Orthorhombic Sr2LaFe4O8 from first principles

The starting structure is that of Ba2PrCu4O8 (Cmmm), with Cu replaced by Fe, Ba replaced by Sr, and Pr replaced by La.

VASP relaxed the atoms and the lattice in PBE+U, with PBE PAW potentials (O, Fe_pv, Sr_sv, La), a 520 eV cutoff, Gaussian smearing of 0.05 eV, U = 5.3 eV on Fe d and 6×6×6 k-points along the computed cell's own vectors. r2SCAN was run once at that geometry, with no U, from the same starting spins. The spins are collinear and spin–orbit coupling is left out, so no moment has an orbital part. An atom's moment is the part within a sphere round it, so the atoms' moments needn't add up to the cell's. In a test, such moments on V to Ni lay typically 0.2 to 0.4 μB from measured ordered moments. In a test, a search of spin orders like the one below ended with antiparallel spins for three in four known antiferromagnets, and with parallel ones for seven in eight ferromagnets.

Computing times, on virtual CPUs of a shared server
Method | k-points | Work | Runs | Total CPU time
PBE+U (VASP) | 6×6×6 | 1 cell of 15 atoms, relaxed | 10 | 13 h
r2SCAN (VASP) | 6×6×6 | 1 cell of 15 atoms, fixed geometry | 1 | 2.5 h
A total includes any relaxation, mostly from another method's geometry, and further runs for band edges, spin states, other properties or references, whose cells and meshes can differ.

A machine-learned potential finds that the relaxed structure, once disturbed, distorts and gains about 20 meV per atom or more. In a metal, r2SCAN tends to overstate moments. The PBE+U formation energy is against the pure elements, each relaxed by the same method but with no U on Fe. It includes the fitted corrections of Wang et al. (2021) that the Materials Project uses: −0.687 eV for each O and −2.256 eV for each Fe. In a test on known compounds, such values lay typically 0.05 eV per atom from measured enthalpies, and over 0.18 in one case of ten. It doesn't show whether the crystal is stable against other compounds.

The crystal is orthorhombic, Cmmm (No. 65), with a = 4.064 Å, b = 27.358 Å, c = 3.879 Å. These and the sites are of the conventional cell, and the computed one has 15 atoms.

Element | Site | Position | Spin moment in PBE+U (μB) | Spin moment in r2SCAN (μB)
O | 4i | 0, 0.2869, 0 | −0.12 | −0.21
O | 4i | 0, 0.4410, 0 | 0.13 | 0.18
O | 4j | 0, 0.0561, 1/2 | 0.14 | 0.20
O | 4i | 0, 0.1410, 0 | 0.05 | 0.03
Fe | 4i | 0, 0.0684, 0 | 4.06 | 3.86
Fe | 4i | 0, 0.2124, 0 | −3.71 | −3.58
Sr | 4j | 0, 0.3611, 1/2 | 0.00 | 0.00
La | 2c | 0, 1/2, 1/2 | −0.03 | −0.04

Net spin moment of the 15-atom cell: PBE+U gives 1.00 μB, r2SCAN gives 0.93 μB
Formation energy: PBE+U gives −2.315 eV/atom
Volume: PBE+U gives 14.38 Å³ per atom

In PBE+U the state given has antiparallel spins that don't cancel, and no gap or one of under 0.1 eV. Its spins started with sizes of 5 μB on Fe. The crystal was first relaxed from a start with parallel spins, and two other patterns of signs were then tried at that geometry. The lower lay 43 meV per atom of Fe below the first state, so it was relaxed in its turn and is the one given. The first had parallel spins, with a net moment of 17.00 μB for this cell. An order that wasn't tried may lie lower. The relaxation kept the symmetry of the atoms and their starting spins. Any distortions of under 0.02 Å were then averaged out.